Relaxed structures: BeSiN2

In BeSiN2, one Be atom in 8 was replaced by Co, Ge or Se. All runs used one cell of 32 atoms, in which the atoms and the lattice relaxed.

Co substituting for Be in BeSiN2 (Pna21), 1 in 8, spin-polarized, relaxed in HSE06:
32
Lattice="-5.0083 0.001 -4.7066 5.0055 0.0015 -4.7037 -0.0017 -5.7988 -4.7036" pbc="T T T"
N 0.418 -5.059 -12.168
Si -0.429 -3.615 -11.725
N -2.737 -5.079 -10.069
N 2.133 -5.098 -9.977
N -0.379 -3.617 -9.973
Be 0.42 -5.071 -9.403
Be -2.065 -3.629 -9.415
Be 2.906 -3.59 -9.413
Si 0.421 -2.191 -9.416
N 0.394 -2.176 -7.667
N -2.106 -0.717 -7.669
N 0.433 -5.039 -7.584
N -2.094 -3.652 -7.636
N 2.945 -3.629 -7.636
Si 2.113 -5.067 -7.092
Si -0.442 -3.592 -7.089
Be -2.929 -2.172 -7.062
Be 2.077 -2.17 -7.066
Si -2.916 -5.074 -7.025
Be -0.413 -0.725 -7.023
N -0.499 -3.462 -5.36
N 2.045 -2.178 -5.278
N -2.944 -2.127 -5.28
N 4.491 -0.89 -5.344
N -0.404 -0.729 -5.24
Co 0.404 -5.079 -4.73
Si 0.41 -2.156 -4.704
Si 2.897 -0.767 -4.713
Si -2.054 -0.724 -4.713
N 0.394 -2.21 -2.951
N -2.124 -0.7 -2.957
Be -0.437 -0.758 -2.371

Co substituting for Be in BeSiN2 (Pna21), 1 in 8, spin-polarized, relaxed in PBEsol:
32
Lattice="-5.0118 0.0011 -4.7158 5.0107 0.0024 -4.7146 -0.0013 -5.7953 -4.7131" pbc="T T T"
N 0.412 -5.063 -12.205
Si -0.432 -3.61 -11.755
N -2.754 -5.068 -10.081
N 2.127 -5.086 -9.998
N -0.386 -3.613 -9.994
Be 0.419 -5.068 -9.427
Be -2.072 -3.618 -9.431
Be 2.91 -3.596 -9.431
Si 0.429 -2.184 -9.433
N -2.098 -3.643 -7.655
N 2.94 -3.62 -7.656
N 0.399 -2.172 -7.677
N -2.104 -0.721 -7.679
N 0.429 -5.045 -7.618
Si 2.109 -5.063 -7.106
Si -0.44 -3.597 -7.104
Be -2.929 -2.172 -7.075
Be 2.081 -2.167 -7.078
Si -2.921 -5.071 -7.045
Be -0.417 -0.729 -7.041
N -0.491 -3.483 -5.363
N 4.51 -0.865 -5.357
N 2.058 -2.176 -5.294
N -2.938 -2.136 -5.295
N -0.404 -0.728 -5.26
Co 0.412 -5.078 -4.722
Si 0.417 -2.16 -4.712
Si 2.905 -0.755 -4.721
Si -2.059 -0.726 -4.719
N 0.399 -2.201 -2.953
N -2.119 -0.705 -2.957
Be -0.431 -0.749 -2.378

Co substituting for Be in BeSiN2 (Pna21), 1 in 8, spin-polarized, relaxed in r2SCAN:
32
Lattice="-5.0139 0.0014 -4.7181 5.0116 0.0015 -4.7156 -0.0012 -5.8057 -4.7151" pbc="T T T"
N 0.42 -5.066 -12.201
Si -0.428 -3.619 -11.757
N -2.743 -5.085 -10.092
N 2.136 -5.104 -10.006
N -0.379 -3.618 -10.002
Be 0.42 -5.077 -9.429
Be -2.069 -3.631 -9.438
Be 2.912 -3.598 -9.436
Si 0.423 -2.192 -9.438
N -2.093 -3.657 -7.653
N 2.948 -3.635 -7.653
N 0.394 -2.182 -7.688
N -2.11 -0.716 -7.689
N 0.435 -5.045 -7.605
Si 2.115 -5.073 -7.107
Si -0.44 -3.599 -7.104
Be -2.931 -2.174 -7.08
Be 2.08 -2.172 -7.083
Si -2.919 -5.08 -7.045
Be -0.414 -0.727 -7.043
N -0.494 -3.471 -5.372
N 4.499 -0.885 -5.355
N 2.049 -2.177 -5.29
N -2.948 -2.129 -5.291
N -0.407 -0.732 -5.253
Co 0.407 -5.085 -4.737
Si 0.411 -2.16 -4.714
Si 2.901 -0.763 -4.723
Si -2.059 -0.725 -4.722
N 0.393 -2.213 -2.96
N -2.126 -0.7 -2.965
Be -0.436 -0.756 -2.376

Co substituting for Be in BeSiN2 (Pna21), 1 in 8, spin-polarized, relaxed in r2SCAN+rVV10:
32
Lattice="-5.0079 0.0013 -4.7124 5.0057 0.0015 -4.7101 -0.0012 -5.7974 -4.7095" pbc="T T T"
N 0.418 -5.06 -12.187
Si -0.429 -3.614 -11.743
N -2.74 -5.077 -10.08
N 2.132 -5.095 -9.993
N -0.38 -3.613 -9.989
Be 0.419 -5.07 -9.417
Be -2.067 -3.625 -9.426
Be 2.907 -3.593 -9.425
Si 0.423 -2.188 -9.426
N 0.394 -2.177 -7.677
N -2.106 -0.716 -7.679
N 0.433 -5.04 -7.597
N -2.092 -3.65 -7.646
N 2.944 -3.628 -7.645
Si 2.112 -5.066 -7.099
Si -0.44 -3.594 -7.096
Be -2.928 -2.171 -7.071
Be 2.078 -2.169 -7.074
Si -2.916 -5.073 -7.037
Be -0.413 -0.727 -7.034
N -0.495 -3.467 -5.365
N 2.048 -2.175 -5.285
N -2.943 -2.128 -5.286
N 4.495 -0.883 -5.35
N -0.405 -0.73 -5.248
Co 0.406 -5.078 -4.731
Si 0.412 -2.158 -4.709
Si 2.898 -0.762 -4.718
Si -2.056 -0.724 -4.716
N 0.394 -2.209 -2.955
N -2.122 -0.7 -2.961
Be -0.435 -0.755 -2.373

Co substituting for Be in BeSiN2 (Pna21), 1 in 8, spin-polarized, relaxed in HISS:
32
Lattice="-4.9911 0.0011 -4.688 4.9878 0.0014 -4.6846 -0.0018 -5.7809 -4.6848" pbc="T T T"
N 0.42 -5.039 -12.117
Si -0.427 -3.604 -11.677
N -2.726 -5.068 -10.031
N 2.129 -5.087 -9.94
N -0.376 -3.603 -9.936
Be 0.418 -5.055 -9.365
Be -2.059 -3.62 -9.379
Be 2.896 -3.578 -9.377
Si 0.418 -2.186 -9.379
N -2.084 -3.645 -7.602
N 2.938 -3.622 -7.601
N 0.39 -2.174 -7.64
N -2.102 -0.711 -7.642
N 0.434 -5.018 -7.548
Si 2.107 -5.051 -7.063
Si -0.441 -3.579 -7.06
Si -2.906 -5.058 -6.997
Be -2.919 -2.164 -7.035
Be 2.07 -2.163 -7.038
Be -0.41 -0.722 -6.995
N -0.495 -3.446 -5.341
N 2.034 -2.168 -5.253
N -2.937 -2.115 -5.254
N 4.473 -0.892 -5.318
N -0.405 -0.729 -5.215
Co 0.4 -5.063 -4.714
Si 0.407 -2.148 -4.686
Si 2.886 -0.767 -4.695
Si -2.046 -0.721 -4.694
N 0.389 -2.208 -2.942
N -2.12 -0.693 -2.949
Be -0.437 -0.757 -2.36

Ge substituting for Be in BeSiN2 (Pna21), 1 in 8, relaxed in HSE06:
32
Lattice="-5.0201 -0.0557 -4.7319 5.0465 0.0145 -4.7601 -0.0274 -5.7721 -4.7715" pbc="T T T"
N 0.384 -5.012 -12.249
Si -0.456 -3.568 -11.781
N -2.625 -4.987 -10.285
N 2.086 -5.069 -10.091
N -0.355 -3.544 -10.038
Be 0.381 -5.052 -9.514
Be -2.017 -3.604 -9.52
Be 2.937 -3.609 -9.531
Si 0.497 -2.081 -9.474
Ge -4.489 -5.389 -9.418
N 2.965 -3.557 -7.773
N -2.09 -0.757 -7.765
N 0.451 -5.048 -7.706
N -2.084 -3.673 -7.692
N 0.388 -2.193 -7.701
Si 2.15 -5.003 -7.247
Si -0.419 -3.643 -7.161
Si -2.948 -5.066 -7.074
Be -2.928 -2.21 -7.129
Be 2.071 -2.146 -7.14
Be -0.437 -0.777 -7.031
N 4.384 -0.859 -5.507
N -0.381 -3.675 -5.361
N -2.915 -2.209 -5.379
N 2.018 -2.176 -5.332
N -0.463 -0.805 -5.279
Si 2.848 -0.77 -4.78
Si 0.394 -2.203 -4.737
Si -2.169 -0.74 -4.749
N 0.391 -2.192 -2.988
N -2.14 -0.699 -2.983
Be -0.466 -0.752 -2.456

Ge substituting for Be in BeSiN2 (Pna21), 1 in 8, relaxed in PBEsol:
32
Lattice="-5.0283 -0.0637 -4.7351 5.0766 0.0125 -4.7864 -0.0198 -5.8015 -4.7923" pbc="T T T"
N 0.372 -5.069 -12.253
Si -0.46 -3.616 -11.811
N -2.49 -5.017 -10.365
N 2.12 -5.095 -10.131
N -0.331 -3.586 -10.058
Be 2.96 -3.613 -9.575
Be 0.41 -5.099 -9.55
Be -2.002 -3.634 -9.547
Si 0.499 -2.146 -9.514
Ge -4.499 -5.379 -9.444
N 2.974 -3.561 -7.831
N -2.088 -0.786 -7.789
N 0.462 -5.083 -7.727
N -2.094 -3.692 -7.717
N 0.406 -2.199 -7.739
Si 2.183 -5.032 -7.287
Si -0.413 -3.662 -7.195
Be 2.092 -2.163 -7.178
Si -2.965 -5.097 -7.102
Be -2.94 -2.219 -7.143
Be -0.433 -0.783 -7.049
N 4.428 -0.881 -5.516
N -0.401 -3.67 -5.389
N -2.935 -2.181 -5.38
N 2.043 -2.201 -5.364
N -0.424 -0.822 -5.287
Si 2.872 -0.783 -4.802
Si -2.123 -0.725 -4.769
Si 0.416 -2.226 -4.744
N 0.393 -2.22 -2.985
N -2.147 -0.705 -2.989
Be -0.457 -0.762 -2.452

Ge substituting for Be in BeSiN2 (Pna21), 1 in 8, relaxed in r2SCAN:
32
Lattice="-5.0291 -0.0563 -4.7462 5.0576 0.0144 -4.7767 -0.0266 -5.7861 -4.7875" pbc="T T T"
N 0.386 -5.026 -12.278
Si -0.454 -3.58 -11.821
N -2.614 -5.002 -10.326
N 2.095 -5.083 -10.128
N -0.354 -3.553 -10.074
Be -2.019 -3.615 -9.554
Be 2.943 -3.615 -9.562
Be 0.386 -5.064 -9.547
Si 0.493 -2.092 -9.507
Ge -4.498 -5.401 -9.445
N 2.973 -3.566 -7.799
N -2.094 -0.758 -7.794
N 0.455 -5.058 -7.73
N -2.086 -3.683 -7.714
N 0.389 -2.2 -7.73
Si 2.158 -5.016 -7.27
Si -0.417 -3.652 -7.183
Be -2.933 -2.214 -7.152
Be 2.077 -2.152 -7.166
Si -2.953 -5.078 -7.096
Be -0.437 -0.78 -7.052
N 4.392 -0.865 -5.526
N -0.383 -3.678 -5.38
N -2.925 -2.208 -5.393
N 2.022 -2.179 -5.348
N -0.462 -0.812 -5.294
Si 2.855 -0.77 -4.796
Si -2.169 -0.739 -4.764
Si 0.397 -2.209 -4.75
N 0.39 -2.201 -2.999
N -2.146 -0.699 -2.995
Be -0.466 -0.755 -2.462

Ge substituting for Be in BeSiN2 (Pna21), 1 in 8, relaxed in r2SCAN+rVV10:
32
Lattice="-5.0229 -0.0548 -4.7419 5.0495 0.0141 -4.7705 -0.0265 -5.7771 -4.7815" pbc="T T T"
N 0.384 -5.018 -12.268
Si -0.455 -3.572 -11.807
N -2.619 -4.992 -10.312
N 2.089 -5.074 -10.114
N -0.356 -3.547 -10.062
Be 2.938 -3.611 -9.55
Be 0.383 -5.056 -9.535
Be -2.018 -3.607 -9.541
Si 0.495 -2.084 -9.494
Ge -4.491 -5.392 -9.436
N 2.967 -3.56 -7.79
N -2.09 -0.756 -7.785
N 0.452 -5.052 -7.722
N -2.085 -3.676 -7.708
N 0.389 -2.196 -7.719
Si 2.152 -5.009 -7.261
Si -0.419 -3.646 -7.175
Be 2.073 -2.149 -7.155
Si -2.949 -5.07 -7.088
Be -2.929 -2.21 -7.145
Be -0.437 -0.778 -7.045
N 4.387 -0.862 -5.522
N -0.385 -3.673 -5.373
N -2.918 -2.208 -5.39
N 2.02 -2.177 -5.343
N -0.462 -0.807 -5.289
Si 2.851 -0.769 -4.79
Si -2.168 -0.739 -4.758
Si 0.395 -2.205 -4.745
N 0.392 -2.196 -2.995
N -2.142 -0.699 -2.991
Be -0.464 -0.752 -2.461

Ge substituting for Be in BeSiN2 (Pna21), 1 in 8, relaxed in HISS:
32
Lattice="-4.999 -0.0487 -4.7127 5.0187 0.0141 -4.7339 -0.0265 -5.7421 -4.7449" pbc="T T T"
N 0.392 -4.974 -12.21
Si -0.451 -3.54 -11.729
N -2.661 -4.961 -10.219
N 2.07 -5.046 -10.042
N -0.359 -3.513 -9.998
Be 0.371 -5.017 -9.466
Be -2.013 -3.579 -9.474
Be 2.92 -3.595 -9.482
Ge -4.462 -5.365 -9.371
Si 0.501 -2.046 -9.423
N 0.448 -5.014 -7.666
N -2.07 -3.655 -7.652
N 2.954 -3.547 -7.721
N 0.381 -2.184 -7.66
N -2.085 -0.739 -7.729
Si 2.131 -4.978 -7.205
Si -0.418 -3.622 -7.121
Be -2.911 -2.197 -7.098
Be 2.06 -2.133 -7.099
Si -2.929 -5.037 -7.038
Be -0.439 -0.772 -6.997
N 4.363 -0.838 -5.471
N -2.895 -2.21 -5.357
N -0.369 -3.661 -5.332
N 2.005 -2.156 -5.299
N -0.475 -0.797 -5.253
Si 2.833 -0.76 -4.754
Si 0.386 -2.186 -4.717
Si -2.179 -0.743 -4.722
N 0.387 -2.178 -2.978
N -2.13 -0.692 -2.968
Be -0.464 -0.743 -2.446

Se substituting for Be in BeSiN2 (Pna21), 1 in 8, relaxed in HSE06:
32
Lattice="-5.0588 0.0152 -4.7503 5.0475 0.0123 -4.7383 -0.004 -5.8492 -4.7274" pbc="T T T"
N 0.412 -5.071 -12.158
Si -0.461 -3.573 -11.797
N -2.611 -5.061 -10.226
N 2.15 -5.127 -10.031
N -0.366 -3.609 -10.043
Be 0.4 -5.082 -9.454
Be -2.065 -3.616 -9.494
Be 2.945 -3.567 -9.51
Si 0.437 -2.175 -9.475
Se -4.469 -5.483 -9.333
N -2.136 -0.693 -7.754
N -2.126 -3.688 -7.713
N 2.978 -3.623 -7.713
N 0.384 -2.177 -7.731
N 0.439 -5.054 -7.606
Si 2.146 -5.071 -7.183
Si -0.464 -3.589 -7.116
Be -2.968 -2.183 -7.127
Be 2.074 -2.165 -7.124
Si -2.9 -5.106 -7.03
Be -0.446 -0.756 -7.006
N -0.623 -3.32 -5.469
N -2.989 -2.125 -5.359
N 4.416 -0.993 -5.442
N 2.021 -2.194 -5.321
N -0.406 -0.688 -5.244
Si 0.368 -2.172 -4.757
Si 2.852 -0.78 -4.752
Si -2.089 -0.718 -4.758
N 0.391 -2.229 -2.986
N -2.139 -0.686 -2.985
Be -0.456 -0.755 -2.435

Se substituting for Be in BeSiN2 (Pna21), 1 in 8, relaxed in PBEsol:
32
Lattice="-5.0662 0.0148 -4.771 5.0504 0.009 -4.7542 -0.0045 -5.8563 -4.748" pbc="T T T"
N 0.404 -5.082 -12.181
Si -0.467 -3.576 -11.837
N -2.625 -5.067 -10.27
N 2.146 -5.129 -10.063
N -0.379 -3.617 -10.073
Be 0.396 -5.09 -9.492
Be -2.074 -3.616 -9.529
Be 2.94 -3.58 -9.544
Si 0.436 -2.172 -9.51
Se -4.476 -5.485 -9.372
N 0.386 -2.177 -7.757
N -2.132 -0.699 -7.784
N -2.136 -3.689 -7.75
N 2.976 -3.623 -7.746
N 0.433 -5.068 -7.648
Si 2.144 -5.08 -7.22
Be -2.97 -2.188 -7.159
Be 2.075 -2.169 -7.15
Si -2.906 -5.113 -7.058
Si -0.467 -3.596 -7.148
Be -0.448 -0.758 -7.033
N -0.624 -3.338 -5.49
N 4.419 -1 -5.487
N -2.988 -2.139 -5.388
N 2.026 -2.204 -5.345
N -0.41 -0.689 -5.265
Si 0.368 -2.18 -4.775
Si 2.856 -0.781 -4.771
Si -2.098 -0.726 -4.774
N 0.398 -2.228 -2.997
N -2.141 -0.692 -2.994
Be -0.453 -0.754 -2.454

Se substituting for Be in BeSiN2 (Pna21), 1 in 8, relaxed in r2SCAN:
32
Lattice="-5.0669 0.0163 -4.7722 5.0514 0.0113 -4.7556 -0.0049 -5.8626 -4.747" pbc="T T T"
N 0.413 -5.081 -12.185
Si -0.463 -3.581 -11.843
N -2.623 -5.075 -10.272
N 2.155 -5.14 -10.074
N -0.373 -3.615 -10.086
Be 0.396 -5.093 -9.495
Be -2.073 -3.623 -9.533
Be 2.949 -3.578 -9.549
Si 0.432 -2.177 -9.513
Se -4.481 -5.493 -9.365
N 0.381 -2.184 -7.766
N -2.142 -0.691 -7.791
N -2.129 -3.698 -7.745
N 2.983 -3.636 -7.741
N 0.439 -5.064 -7.641
Si 2.145 -5.084 -7.214
Be -2.974 -2.187 -7.159
Be 2.073 -2.17 -7.153
Si -2.901 -5.117 -7.058
Si -0.465 -3.597 -7.146
Be -0.447 -0.757 -7.033
N -0.622 -3.326 -5.497
N 4.415 -1.006 -5.475
N -2.995 -2.13 -5.382
N 2.019 -2.196 -5.34
N -0.415 -0.691 -5.263
Si 0.365 -2.178 -4.776
Si 2.854 -0.78 -4.771
Si -2.1 -0.72 -4.775
N 0.391 -2.237 -3.003
N -2.143 -0.685 -3
Be -0.458 -0.758 -2.449

Se substituting for Be in BeSiN2 (Pna21), 1 in 8, relaxed in r2SCAN+rVV10:
32
Lattice="-5.0603 0.0159 -4.7662 5.0457 0.0114 -4.7507 -0.0048 -5.8536 -4.7417" pbc="T T T"
N 0.411 -5.075 -12.17
Si -0.462 -3.575 -11.829
N -2.617 -5.065 -10.26
N 2.151 -5.13 -10.06
N -0.372 -3.61 -10.072
Be 0.396 -5.085 -9.483
Be -2.071 -3.616 -9.521
Be 2.945 -3.574 -9.538
Si 0.434 -2.172 -9.502
Se -4.475 -5.483 -9.357
N 0.382 -2.18 -7.756
N -2.137 -0.693 -7.78
N -2.128 -3.691 -7.738
N 2.978 -3.628 -7.734
N 0.437 -5.058 -7.633
Si 2.143 -5.076 -7.207
Be -2.969 -2.184 -7.151
Si -0.465 -3.592 -7.138
Be 2.072 -2.167 -7.145
Si -2.899 -5.109 -7.05
Be -0.446 -0.756 -7.025
N -0.622 -3.322 -5.49
N 4.411 -1.003 -5.472
N -2.99 -2.128 -5.377
N 2.019 -2.194 -5.336
N -0.412 -0.689 -5.257
Si 0.366 -2.175 -4.77
Si 2.852 -0.779 -4.765
Si -2.096 -0.72 -4.77
N 0.392 -2.233 -2.999
N -2.14 -0.686 -2.996
Be -0.456 -0.756 -2.447

Se substituting for Be in BeSiN2 (Pna21), 1 in 8, relaxed in HISS:
32
Lattice="-5.0327 0.0233 -4.7117 5.0497 0.0191 -4.73 0.0109 -5.8212 -4.6948" pbc="T T T"
N 0.422 -5.058 -12.117
Si -0.436 -3.55 -11.739
N -2.503 -5.023 -10.188
N 2.169 -5.099 -9.991
N -0.318 -3.568 -10
Be 2.965 -3.529 -9.471
Be 0.429 -5.051 -9.402
Be -2.026 -3.601 -9.446
Si 0.476 -2.16 -9.419
Se -4.456 -5.447 -9.253
N -2.104 -3.674 -7.662
N 2.99 -3.601 -7.689
N 0.404 -2.166 -7.69
N -2.125 -0.683 -7.71
N 0.465 -5.023 -7.551
Si 2.173 -5.042 -7.133
Si -0.445 -3.57 -7.075
Be -2.947 -2.163 -7.077
Be 2.09 -2.151 -7.095
Si -2.877 -5.084 -6.987
Be -0.438 -0.754 -6.96
N -0.61 -3.291 -5.441
N 4.437 -0.945 -5.36
N 2.034 -2.176 -5.297
N -2.97 -2.09 -5.314
N -0.38 -0.686 -5.206
Si 0.385 -2.16 -4.73
Si 2.844 -0.768 -4.727
Si -2.062 -0.687 -4.736
N 0.391 -2.227 -2.965
N -2.122 -0.674 -2.963
Be -0.44 -0.736 -2.423
